Sr4CaO5 (I4/m)

The starting structure is a calculated one from the Alexandria database (agm006086661).

r2SCAN: meta-GGA DFT, gave the structure
HSE06: hybrid DFT, relaxed for itself
PBEsol: plane-wave DFT, relaxed for itself
HSEsol+SOC: hybrid DFT, relaxed for itself

Computing times, on virtual CPUs of a shared AMD EPYC server
Method | k-points | One run
r2SCAN | 5×5×5 | 32 s on 1 CPU
PBEsol | 5×5×5 | 20 s on 1 CPU
r2SCAN+D3(BJ) | 5×5×5 | 18 s on 1 CPU
HSE06 | 3×3×3 | 35 s on 1 CPU
HSEsol+SOC | 3×3×3 | 2.8 min on 2 CPUs
One run is the wall time to compute the 10-atom cell from scratch, at fixed geometry with those k-points, plus any analysis of its bands, orbitals and charges, which differs between methods. Semilocal runs correct the energies, forces and stresses of HSE06 and HSEsol+SOC for a coarse k-mesh, and a single run's time leaves them out.

HSEsol is HSE06's screened hybrid on PBEsol in place of PBE. The HSE06 k-mesh is coarse, which can put its gap about 0.05 eV off.

data_Sr4CaO5
_symmetry_space_group_name_H-M 'I4/m'
_symmetry_Int_Tables_number 87
_cell_length_a 8.045
_cell_length_b 8.045
_cell_length_c 5.101
_cell_angle_alpha 90
_cell_angle_beta 90
_cell_angle_gamma 90
loop_
_atom_site_label
_atom_site_fract_x
_atom_site_fract_y
_atom_site_fract_z
O1 0 0 0.5
O2 0.2898 0.0952 0
Ca1 0 0 0
Sr1 0.2021 0.3996 0

Sr has 6 O at 2.53 to 2.64 Å; Ca has 6 O at 2.45 to 2.55 Å.

Property | r2SCAN | HSE06 | PBEsol | HSEsol+SOC
Band gap (eV) | 3.87 | 4.88 | 3.26 | 4.75
Formation energy (eV/atom) | −3.008 | −2.791 | −2.839 | n/a
Volume per atom (Å³) | 16.50 | 16.46 | 16.16 | 15.98
Mean static permittivity | 19.3 | n/a | 22.8 | n/a
Bulk modulus (GPa) | n/a | 96 | 97 | n/a
Harmonic-mean hole mass (m_e) | 0.91 | 0.87 | 0.83 | 0.87
Mean electronic permittivity | 3.52 | n/a | 3.87 | n/a
Shear modulus (GPa) | n/a | 62 | 62 | n/a
Debye temperature from elasticity (K) | n/a | 469 | 468 | n/a

In r2SCAN the gap is indirect; the valence edge is mainly O p; the conduction edge is mainly Sr d. The force field rigid-ion Morse disagrees on the shear modulus, giving 45 GPa.

At 0 K, r2SCAN finds no imaginary vibration at the zone centre.